Relaxed structures: TiMoTe4

In TiMoTe4, every Ti atom was replaced by V, Zr or Hf. Each began in the structure of TiMoTe4, and the atoms and the lattice relaxed within its symmetry.

HfMoTe4 (P-6m2), held on the lattice of TiMoTe4, relaxed in rev-vdW-DF2 (VASP):
{"group": "P-6m2", "cell": {"a": 3.624, "c": 13.772}, "sites": [["Hf", "1b", 0, 0, 0.5], ["Mo", "1e", "2/3", "1/3", 0], ["Te", "2g", 0, 0, 0.1289], ["Te", "2i", "2/3", "1/3", 0.3595]]}
